Relaxed structures: Pd2In3

In Pd2In3, every Pd atom was replaced by Ag or Pt. Each began in the structure of Pd2In3, and the atoms and the lattice relaxed within its symmetry.

Ag2In3 (P-3m1), relaxed in PBEsol:
{"group": "P-3m1", "cell": {"a": 4.671, "c": 5.891}, "sites": [["Ag", "2d", "1/3", "2/3", 0.162], ["In", "1a", 0, 0, 0], ["In", "2d", "1/3", "2/3", 0.6468]]}

Ag2In3 (P-3m1), relaxed in r2SCAN:
{"group": "P-3m1", "cell": {"a": 4.701, "c": 5.981}, "sites": [["Ag", "2d", "1/3", "2/3", 0.1673], ["In", "1a", 0, 0, 0], ["In", "2d", "1/3", "2/3", 0.6485]]}

Ag2In3 (P-3m1), held on the lattice of Pd2In3, relaxed in PBEsol:
{"group": "P-3m1", "cell": {"a": 4.527, "c": 5.525}, "sites": [["Ag", "2d", "1/3", "2/3", 0.1551], ["In", "1a", 0, 0, 0], ["In", "2d", "1/3", "2/3", 0.6426]]}

Ag2In3 (P-3m1), held on the lattice of Pd2In3, relaxed in r2SCAN:
{"group": "P-3m1", "cell": {"a": 4.553, "c": 5.563}, "sites": [["Ag", "2d", "1/3", "2/3", 0.1569], ["In", "1a", 0, 0, 0], ["In", "2d", "1/3", "2/3", 0.6432]]}
